Relaxed structures: Y3Pt2Ga9

Biaxial strain was applied to Y3Pt2Ga9 in the (100) plane. Positive strain is tensile. Indices refer to the conventional cell of the ordered crystal (Immm). The atoms and the rest of the lattice relaxed, so that the only stress is the imposed one.

Y3Pt2Ga9 (Immm), relaxed in PBE (VASP):
{"group": "Immm", "cell": {"a": 4.216, "b": 10.099, "c": 12.334}, "sites": [["Ga", "2d", 0, 0.5, 0], ["Ga", "8l", 0, 0.2796, 0.1293], ["Ga", "8l", 0, 0.3754, 0.3312], ["Pt", "4h", 0, 0.228, 0.5], ["Y", "2a", 0, 0, 0], ["Y", "4i", 0, 0, 0.3237]]}

Y3Pt2Ga9 (Immm), -0.5% biaxial strain in the (100) plane, relaxed in PBE (VASP):
{"group": "Immm", "cell": {"a": 4.232, "b": 10.048, "c": 12.273}, "sites": [["Ga", "2d", 0, 0.5, 0], ["Ga", "8l", 0, 0.2794, 0.1294], ["Ga", "8l", 0, 0.3752, 0.3313], ["Pt", "4h", 0, 0.227, 0.5], ["Y", "2a", 0, 0, 0], ["Y", "4i", 0, 0, 0.3234]]}

Y3Pt2Ga9 (Immm), +0.5% biaxial strain in the (100) plane, relaxed in PBE (VASP):
{"group": "Immm", "cell": {"a": 4.201, "b": 10.149, "c": 12.396}, "sites": [["Ga", "2d", 0, 0.5, 0], ["Ga", "8l", 0, 0.2798, 0.1293], ["Ga", "8l", 0, 0.3756, 0.3312], ["Pt", "4h", 0, 0.2291, 0.5], ["Y", "2a", 0, 0, 0], ["Y", "4i", 0, 0, 0.324]]}

Y3Pt2Ga9 (Immm), +1% biaxial strain in the (100) plane, relaxed in PBE (VASP):
{"group": "Immm", "cell": {"a": 4.187, "b": 10.2, "c": 12.458}, "sites": [["Ga", "2d", 0, 0.5, 0], ["Ga", "8l", 0, 0.28, 0.1291], ["Ga", "8l", 0, 0.3758, 0.3311], ["Pt", "4h", 0, 0.2301, 0.5], ["Y", "2a", 0, 0, 0], ["Y", "4i", 0, 0, 0.3243]]}

Y3Pt2Ga9 (Immm), +1% biaxial strain in the (100) plane, other dimensions held, relaxed in PBE (VASP):
{"group": "Immm", "cell": {"a": 4.216, "b": 10.2, "c": 12.458}, "sites": [["Ga", "2d", 0, 0.5, 0], ["Ga", "8l", 0, 0.2799, 0.1286], ["Ga", "8l", 0, 0.3756, 0.3309], ["Pt", "4h", 0, 0.2303, 0.5], ["Y", "2a", 0, 0, 0], ["Y", "4i", 0, 0, 0.3246]]}
